Tetragonal HfPtS4 from first principles

HfPtS4 was modelled from TiPtO4 (I41md) by replacing O by S, then replacing Ti by Hf.

r2SCAN: meta-GGA DFT (our DFT code), gave the structure
PBEsol: plane-wave DFT (our DFT code), relaxed for itself
PBEsol+SOC: plane-wave DFT (GPAW), at the r2SCAN geometry
PET-MAD-S 1.6: machine-learned potential, relaxed for itself

Computing times, on virtual CPUs of a shared Intel Xeon server
Method | k-points | One run
r2SCAN (our DFT code) | 6×6×6 | 3.8 min on 2 CPUs
r2SCAN (VASP) | 6×6×6 | not given
PBEsol (our DFT code) | 6×6×6 | 3.2 min on 1 CPU
PBEsol+SOC (GPAW) | 6×6×6 | not given
r2SCAN-L (VASP) | 6×6×6 | not given
rSCAN (VASP) | 6×6×6 | not given
HSE06 (our DFT code) | 6×6×6 | 6.1 min on 8 CPUs
PET-MAD-S 1.6 | n/a | 1.7 s on 1 CPU
One run is the wall time to compute the 12-atom cell from scratch, at fixed geometry with those k-points, plus any analysis of its bands, orbitals and charges, which differs between methods.

The formation energy's elemental references include the S8 molecule. The density of states is a broadened average over interpolated bands, and can be 20% or more from the value at the Fermi level itself.

The crystal is tetragonal (I41md). Its primitive cell in extended XYZ format, in Å:
12
Lattice="-4.0307 4.0307 3.7851 4.0307 -4.0307 3.7851 4.0307 4.0307 -3.7851" pbc="T T T"
S 0 2.489 1.795
S -2.489 4.031 3.687
S 0 5.572 1.795
S 2.489 4.031 3.687
S 4.031 -1.59 1.925
S 1.59 0 3.818
S 4.031 1.59 1.925
S 2.44 4.031 0.033
Hf 0 0 1.856
Hf 0 4.031 3.749
Pt 0 0 5.693
Pt 0 4.031 0.016

Property | Method and value
Formation energy (eV/atom) | r2SCAN gives −0.841, PBEsol gives −0.717, PET-MAD-S 1.6 gives −0.864
Volume per atom (Å³) | r2SCAN gives 20.50, PBEsol gives 20.03, PET-MAD-S 1.6 gives 20.47
Density of states within 0.4 eV of E_F (states/eV per atom) | r2SCAN gives 0.33, PBEsol gives 0.44, PBEsol+SOC gives 0.43
Highest phonon at Γ (cm⁻¹) | PBEsol gives 430, PET-MAD-S 1.6 gives 429

It has no band gap in r2SCAN, and the states at the Fermi level are mainly S p and Pt d.

At 0 K, PBEsol finds it unstable, with imaginary vibration at the zone centre (down to 87i cm⁻¹).